Crystal record: Co5Pd (R32)

The starting structure is that of Co (P6_3/mmc), with 1/6 of the Co replaced by Pd in one ordered arrangement.

Method
Structure relaxed by PBEsol in the program VASP. Also run on that structure: SCAN (VASP). Relaxed separately: the machine-learned potential SevenNet-0.

Computing times, on virtual CPUs of a shared Intel Xeon server
Method | k-points | One run
PBEsol (VASP) | 11×11×11 | 3 min on 2 CPUs
SCAN (VASP) | 11×11×11 | 33 min on 2 CPUs
SevenNet-0 | n/a | under 1 s on 1 CPU
One run is the wall time to compute the 6-atom cell from scratch, at fixed geometry with those k-points, plus any analysis of its bands, orbitals and charges, which differs between methods.

The density of states is a broadened average over interpolated bands, and can be 20% or more from the value at the Fermi level itself. The spins were started parallel, and another order may lie lower. The k-mesh alone can make changes of about 3% in the density of states, so its trend here is hardly resolved.

Properties
Property | PBEsol | SevenNet-0 | SCAN
Formation energy (eV/atom) | 0.059 | 0.042 | n/a
Spin moment per atom (μB) | 1.45 | n/a | 1.57
Volume per atom (Å³) | 11.15 | 11.78 | n/a
Bulk modulus (GPa) | n/a | 178 | n/a
Density of states at E_F (states/eV per atom) | 0.88 | n/a | 0.71

It has no band gap in PBEsol, and the states at the Fermi level are mainly Co d.

Stability
At 0 K, SevenNet-0 finds no imaginary vibration in a supercell of 48 atoms. In PBEsol it is unstable against its elements.

Structure
{"space_group": "R32 (No. 155, hexagonal axes)", "abc_angstrom": [4.366, 4.366, 12.155], "angles": [90, 90, 120], "sites": [["Co", "9d", 0, 0.6734, 0], ["Co", "6c", 0, 0, 0.1664], ["Pd", "3b", 0, 0, 0.5]]}